Relaxed structures: InGa2BN4

In InGa2BN4 at 5 GPa, every In atom was replaced by Al, Sc or Sb. Each began in the structure of InGa2BN4, and the atoms and the lattice relaxed at 5 GPa within its symmetry.

AlGa2BN4 (Cm), at 5 GPa, relaxed in PBEsol:
{"group": "Cm", "cell": {"a": 10.971, "b": 2.995, "c": 5.19, "beta": 117.18}, "sites": [["Al", "2a", 0.2561, 0, 0.9224], ["B", "2a", 0.0036, 0, 0.3504], ["Ga", "2a", 0.0008, 0.5, 0.8283], ["Ga", "2a", 0.2414, 0.5, 0.4072], ["N", "2a", 0.166, 0, 0.5123], ["N", "2a", 0.1922, 0.5, 0.0142], ["N", "2a", 0.4398, 0.5, 0.5678], ["N", "2a", 0.4501, 0, 0.1473]]}

ScGa2BN4 (Cm), at 5 GPa, relaxed in PBEsol:
{"group": "Cm", "cell": {"a": 11.175, "b": 3.054, "c": 5.301, "beta": 114.89}, "sites": [["B", "2a", 0.4922, 0.5, 0.6485], ["Ga", "2a", 0.0005, 0.5, 0.1707], ["Ga", "2a", 0.2602, 0, 0.5965], ["N", "2a", 0.0395, 0.5, 0.832], ["N", "2a", 0.0618, 0, 0.4278], ["N", "2a", 0.3172, 0, 0.9805], ["N", "2a", 0.3397, 0.5, 0.5099], ["Sc", "2a", 0.239, 0.5, 0.0841]]}

SbGa2BN4 (Cm), at 5 GPa, relaxed in PBEsol:
{"group": "Cm", "cell": {"a": 11.304, "b": 2.966, "c": 5.469, "beta": 112.36}, "sites": [["B", "2a", 0.495, 0.5, 0.6407], ["Ga", "2a", 0.0048, 0.5, 0.1744], ["Ga", "2a", 0.2576, 0, 0.5948], ["N", "2a", 0.0365, 0.5, 0.8029], ["N", "2a", 0.0608, 0, 0.4298], ["N", "2a", 0.3194, 0, 0.979], ["N", "2a", 0.3494, 0.5, 0.5247], ["Sb", "2a", 0.2264, 0.5, 0.1038]]}
